Computed properties of MgCdZn2O4 (Pm)

This crystal was modelled from MgZnO2 (Pmc21; itself made from ZnO by substitution) by replacing 50% of the Mg by Cd in an ordered pattern.

How was it computed?
PBE: plane-wave DFT (VASP), gave the structure
G0W0@PBE: many-body GW (VASP), at the PBE geometry
MACE-MPA-0+D3(BJ): machine-learned potential, relaxed for itself

Computing times, on virtual CPUs of a shared server
Method | k-points | One run
PBE (VASP) | 7×4×5 | not given
MS2 (GPAW) | 7×4×5 | 8.4 min on 4 CPUs
HSE06@PBE (GPAW) | 4×2×3 | 3.2 min on 2 CPUs
G0W0@PBE (VASP) | 3×2×2 | not given
MACE-MPA-0+D3(BJ) | n/a | under 1 s on 1 CPU
One run is the wall time to compute the 8-atom cell from scratch, at fixed geometry with those k-points, plus any analysis of its bands, orbitals and charges, which differs between methods.

The G0W0@PBE gap is rough, as its k-mesh is coarse.

Where are the atoms?
The crystal is monoclinic (Pm). Its primitive cell in extended XYZ format, in Å:
8
Lattice="3.3617 0 0 0 5.8802 0.0115 0 0.0106 5.4269" pbc="T T T"
O 1.681 0.814 0.752
O 0 2.005 3.183
O 0 4.057 0.723
O 1.681 4.884 3.398
Cd 0 1.992 5.421
Mg 0 3.982 2.723
Zn 1.681 0.938 2.734
Zn 1.681 4.895 5.419

What does the calculation predict?
Property | Method and value
Band gap (eV) | PBE gives 0.74, G0W0@PBE gives 1.55
Formation energy (eV/atom) | PBE gives −1.615, MACE-MPA-0+D3(BJ) gives −1.770
Volume per atom (Å³) | PBE gives 13.41, MACE-MPA-0+D3(BJ) gives 13.06
Bulk modulus (GPa) | PBE gives 114, MACE-MPA-0+D3(BJ) gives 116
Harmonic-mean electron mass (m_e) | PBE gives 0.165
Harmonic-mean hole mass (m_e) | PBE gives 0.52

In PBE the gap is direct; the valence edge is mainly O p; the conduction edge is mainly O s, Zn s and Cd s. The hybrid HSE06@PBE in the program GPAW disagrees on the band gap, giving 2.25 eV.

What is known of its stability?
At 0 K, PBE finds no imaginary vibration at the zone centre. Its PBE energy of mixing from MgZnO2 and CdZnO2 in the Pmc21 structure is +19 meV/atom.